Relaxed structures: Sc2BiSe

Films of Sc2BiSe with (10-10) faces were cut to different thicknesses. Each has the bulk's composition, and bare surfaces. Indices refer to the conventional cell of the ordered crystal (R-3m). The in-plane lattice was held at the bulk's, and all atoms relaxed.

The (10-10) surface of Sc2BiSe (R-3m), 3.4 Å film, relaxed in r2SCAN:
12
Lattice="4.0278 0 0 0 20.1172 0 0 0 15.2882" pbc="T T F"
Se 2.014 16.609 4.96
Sc 0 17.891 6.045
Bi 2.014 7.967 7.145
Sc 2.014 15.509 7.34
Se 0 3.353 7.644
Sc 2.014 5.153 7.634
Bi 0 13.411 7.644
Sc 2.014 1.553 7.654
Sc 2.014 11.314 7.949
Bi 2.014 18.856 8.143
Sc 0 8.932 9.243
Se 2.014 10.214 10.328

The (10-10) surface of Sc2BiSe (R-3m), 3.4 Å film, relaxed in PBEsol:
12
Lattice="3.9631 0 0 0 20.0108 0 0 0 15.2882" pbc="T T F"
Se 1.982 16.514 5.007
Sc 0 17.81 6.082
Bi 1.982 7.959 7.083
Sc 1.982 15.472 7.391
Se 0 3.335 7.644
Sc 1.982 5.142 7.626
Bi 0 13.341 7.644
Sc 1.982 1.528 7.662
Sc 1.982 11.209 7.897
Bi 1.982 18.723 8.205
Sc 0 8.871 9.206
Se 1.982 10.167 10.281

The (10-10) surface of Sc2BiSe (R-3m), 4.6 Å film, relaxed in r2SCAN:
16
Lattice="4.0278 0 0 0 20.1172 0 0 0 16.4323" pbc="T T F"
Bi 0 13.722 6.058
Bi 2.014 8.735 6.514
Se 0 2.091 6.826
Sc 2.014 11.698 6.779
Se 2.014 17.937 6.982
Sc 2.014 0.41 7.37
Sc 2.014 15.356 7.565
Sc 2.014 3.722 7.927
Sc 0 9.689 8.506
Sc 0 18.173 8.867
Sc 0 13.001 9.062
Se 0 15.591 9.45
Se 2.014 11.32 9.606
Sc 0 1.713 9.654
Bi 0 4.677 9.919
Bi 2.014 19.806 10.375

The (10-10) surface of Sc2BiSe (R-3m), 4.6 Å film, relaxed in PBEsol:
16
Lattice="3.9631 0 0 0 20.0108 0 0 0 16.4323" pbc="T T F"
Bi 0 13.562 6.221
Se 0 2.018 6.627
Bi 1.982 8.576 6.906
Se 1.982 17.78 6.93
Sc 1.982 11.55 7
Sc 1.982 0.349 7.212
Sc 1.982 3.653 7.599
Sc 1.982 15.264 7.658
Sc 0 9.688 8.833
Sc 0 18.087 8.775
Sc 0 12.991 9.22
Sc 0 1.79 9.432
Bi 0 4.764 9.526
Se 0 15.571 9.502
Se 1.982 11.323 9.805
Bi 1.982 19.789 10.211

The (10-10) surface of Sc2BiSe (R-3m), 5.7 Å film, relaxed in r2SCAN:
20
Lattice="4.0278 0 0 0 20.1172 0 0 0 17.5764" pbc="T T F"
Bi 2.014 7.875 5.79
Sc 2.014 10.94 6.438
Bi 0 13.051 6.836
Se 2.014 16.638 7.083
Se 0 4.566 7.463
Sc 0 18.36 7.46
Sc 2.014 2.892 7.904
Sc 0 8.507 7.966
Sc 2.014 14.271 8.67
Bi 2.014 0 8.788
Se 2.014 10.059 8.788
Sc 2.014 5.847 8.906
Sc 0 11.611 9.611
Sc 2.014 17.225 9.673
Sc 0 1.757 10.116
Se 0 15.551 10.114
Se 2.014 3.479 10.493
Bi 0 7.066 10.74
Sc 2.014 9.178 11.138
Bi 2.014 12.242 11.786

The (10-10) surface of Sc2BiSe (R-3m), 5.7 Å film, relaxed in PBEsol:
20
Lattice="3.9631 0 0 0 20.0108 0 0 0 17.5764" pbc="T T F"
Bi 1.982 7.792 5.832
Sc 1.982 10.885 6.462
Bi 0 13.015 6.863
Se 1.982 16.494 7.154
Se 0 4.535 7.42
Sc 0 18.231 7.483
Sc 1.982 2.87 7.873
Sc 0 8.464 8
Bi 1.982 0 8.788
Sc 1.982 5.839 8.819
Se 1.982 10.005 8.788
Sc 1.982 14.172 8.758
Sc 0 11.546 9.577
Sc 1.982 17.14 9.703
Sc 0 1.779 10.093
Se 0 15.475 10.157
Se 1.982 3.517 10.423
Bi 0 6.995 10.713
Sc 1.982 9.126 11.114
Bi 1.982 12.219 11.744

The (10-10) surface of Sc2BiSe (R-3m), 6.9 Å film, relaxed in r2SCAN:
24
Lattice="4.0278 0 0 0 20.1172 0 0 0 18.7205" pbc="T T F"
Se 2.014 16.444 6.063
Bi 2.014 8.115 6.348
Sc 2.014 11.036 6.978
Sc 0 17.808 7.023
Bi 0 13.038 7.22
Se 0 4.378 7.677
Bi 2.014 19.957 7.967
Sc 2.014 2.728 8.29
Sc 2.014 14.852 8.319
Sc 2.014 6.052 8.547
Sc 0 8.854 8.511
Se 0 16.446 9.207
Se 2.014 10.377 9.513
Sc 0 0.654 10.174
Sc 2.014 17.968 10.209
Sc 0 3.978 10.43
Sc 0 11.971 10.402
Bi 0 6.866 10.754
Se 2.014 2.328 11.043
Bi 2.014 13.785 11.5
Sc 2.014 9.015 11.698
Sc 0 15.787 11.743
Bi 0 18.708 12.373
Se 0 10.379 12.658

The (10-10) surface of Sc2BiSe (R-3m), 6.9 Å film, relaxed in PBEsol:
24
Lattice="3.9631 0 0 0 20.0108 0 0 0 18.7205" pbc="T T F"
Se 1.982 16.274 6.102
Bi 1.982 8.044 6.372
Sc 1.982 10.956 6.992
Sc 0 17.664 7.038
Bi 0 12.976 7.229
Se 0 4.398 7.749
Bi 1.982 19.851 7.888
Sc 1.982 2.722 8.266
Sc 1.982 14.771 8.388
Sc 1.982 6.038 8.629
Sc 0 8.79 8.566
Se 0 16.358 9.225
Se 1.982 10.323 9.496
Sc 0 0.632 10.092
Sc 1.982 17.891 10.155
Sc 0 11.911 10.333
Sc 0 3.948 10.455
Bi 0 6.83 10.833
Se 1.982 2.273 10.972
Bi 1.982 13.705 11.492
Sc 1.982 9.017 11.682
Sc 0 15.725 11.728
Bi 0 18.637 12.349
Se 0 10.407 12.618
